Relaxed structures: NiGa3

In NiGa3, a fraction x of the Ni atoms was replaced by Fe. Every composition used one cell of 16 atoms with 4 of these sites, and the atoms and the lattice relaxed.

NiGa3 (P42/mnm), relaxed in PBEsol:
{"group": "P4_2/mnm", "cell": {"a": 6.175, "c": 6.576}, "sites": [["Ga", "4c", 0, 0.5, 0], ["Ga", "8j", 0.1556, 0.8444, 0.241], ["Ni", "4f", 0.1533, 0.1533, 0]]}

FeGa3 (P42/mnm), relaxed in PBEsol:
{"group": "P4_2/mnm", "cell": {"a": 6.175, "c": 6.46}, "sites": [["Fe", "4f", 0.1557, 0.1557, 0], ["Ga", "4c", 0, 0.5, 0], ["Ga", "8j", 0.1559, 0.8441, 0.2373]]}
